Relaxed structures: Zr2AuAg

One point defect at a time was put into Zr2AuAg: Zr vacancy; C interstitial. The perfect cell has 32 atoms. Its lattice was held, and the atoms relaxed.

Zr2AuAg (P4/mmm), relaxed in r2SCAN+SOC:
{"group": "P4/mmm", "cell": {"a": 3.089, "c": 8.22}, "sites": [["Ag", "1c", 0.5, 0.5, 0], ["Au", "1d", 0.5, 0.5, 0.5], ["Zr", "2g", 0, 0, 0.2556]]}

A neutral Zr vacancy in Zr2AuAg (P4/mmm), 32-atom cell, relaxed in r2SCAN:
{"group": "I4mm", "cell": {"a": 8.723, "c": 16.533}, "sites": [["Ag", "8d", 0, 0.2462, 0.5017], ["Ag", "8d", 0, 0.2502, 0.9995], ["Au", "8d", 0, 0.2448, 0.7465], ["Au", "8d", 0, 0.2521, 0.2517], ["Zr", "2a", 0, 0, 0.3682], ["Zr", "2a", 0, 0, 0.6254], ["Zr", "2a", 0, 0, 0.8743], ["Zr", "4b", 0, 0.5, 0.1268], ["Zr", "4b", 0, 0.5, 0.3722], ["Zr", "8c", 0.236, 0.236, 0.1291], ["Zr", "8c", 0.2492, 0.2492, 0.8732]]}

A neutral Zr vacancy in Zr2AuAg (P4/mmm), 32-atom cell, relaxed in PBEsol:
{"group": "I4mm", "cell": {"a": 8.604, "c": 16.444}, "sites": [["Ag", "8d", 0, 0.2479, 0.5018], ["Ag", "8d", 0, 0.2489, 0.9993], ["Au", "8d", 0, 0.2464, 0.7469], ["Au", "8d", 0, 0.2494, 0.2516], ["Zr", "2a", 0, 0, 0.3706], ["Zr", "2a", 0, 0, 0.6253], ["Zr", "2a", 0, 0, 0.8739], ["Zr", "4b", 0, 0.5, 0.1268], ["Zr", "4b", 0, 0.5, 0.3724], ["Zr", "8c", 0.2376, 0.2376, 0.1283], ["Zr", "8c", 0.2494, 0.2494, 0.8734]]}

A neutral Zr vacancy in Zr2AuAg (P4/mmm), 32-atom cell, relaxed in r2SCAN+SOC:
{"group": "I4mm", "cell": {"a": 8.737, "c": 16.44}, "sites": [["Ag", "8d", 0, 0.246, 0.5017], ["Ag", "8d", 0, 0.2509, 0.9994], ["Au", "8d", 0, 0.2436, 0.746], ["Au", "8d", 0, 0.2534, 0.2522], ["Zr", "2a", 0, 0, 0.3675], ["Zr", "2a", 0, 0, 0.6252], ["Zr", "2a", 0, 0, 0.8743], ["Zr", "4b", 0, 0.5, 0.1273], ["Zr", "4b", 0, 0.5, 0.3719], ["Zr", "8c", 0.2351, 0.2351, 0.1296], ["Zr", "8c", 0.249, 0.249, 0.8729]]}

A neutral C interstitial in Zr2AuAg (P4/mmm), 32-atom cell, relaxed in r2SCAN:
{"group": "I4mm", "cell": {"a": 8.723, "c": 16.533}, "sites": [["Ag", "2a", 0, 0, 0.2577], ["Ag", "2a", 0, 0, 0.7664], ["Ag", "4b", 0, 0.5, 0.2574], ["Ag", "8c", 0.2489, 0.2489, 0.2576], ["Au", "2a", 0, 0, 0.0073], ["Au", "2a", 0, 0, 0.4961], ["Au", "4b", 0, 0.5, 0.007], ["Au", "8c", 0.2491, 0.2491, 0.0085], ["C", "2a", 0, 0, 0.6322], ["Zr", "8d", 0, 0.2451, 0.1306], ["Zr", "8d", 0, 0.2497, 0.8859], ["Zr", "8d", 0, 0.2519, 0.3839], ["Zr", "8d", 0, 0.2533, 0.6296]]}

A neutral C interstitial in Zr2AuAg (P4/mmm), 32-atom cell, relaxed in PBEsol:
{"group": "I4mm", "cell": {"a": 8.604, "c": 16.444}, "sites": [["Ag", "2a", 0, 0, 0.2582], ["Ag", "2a", 0, 0, 0.765], ["Ag", "4b", 0, 0.5, 0.2576], ["Ag", "8c", 0.2494, 0.2494, 0.2576], ["Au", "2a", 0, 0, 0.0069], ["Au", "2a", 0, 0, 0.498], ["Au", "4b", 0, 0.5, 0.0069], ["Au", "8c", 0.2495, 0.2495, 0.0081], ["C", "2a", 0, 0, 0.6323], ["Zr", "8d", 0, 0.2441, 0.1309], ["Zr", "8d", 0, 0.2495, 0.8854], ["Zr", "8d", 0, 0.2514, 0.3836], ["Zr", "8d", 0, 0.2554, 0.6301]]}

A neutral C interstitial in Zr2AuAg (P4/mmm), 32-atom cell, relaxed in r2SCAN+SOC:
{"group": "I4mm", "cell": {"a": 8.737, "c": 16.44}, "sites": [["Ag", "2a", 0, 0, 0.2574], ["Ag", "2a", 0, 0, 0.7667], ["Ag", "4b", 0, 0.5, 0.2574], ["Ag", "8c", 0.2488, 0.2488, 0.2576], ["Au", "2a", 0, 0, 0.0074], ["Au", "2a", 0, 0, 0.496], ["Au", "4b", 0, 0.5, 0.0068], ["Au", "8c", 0.249, 0.249, 0.0086], ["C", "2a", 0, 0, 0.6319], ["Zr", "8d", 0, 0.2455, 0.1303], ["Zr", "8d", 0, 0.2497, 0.8864], ["Zr", "8d", 0, 0.2518, 0.3842], ["Zr", "8d", 0, 0.253, 0.6291]]}
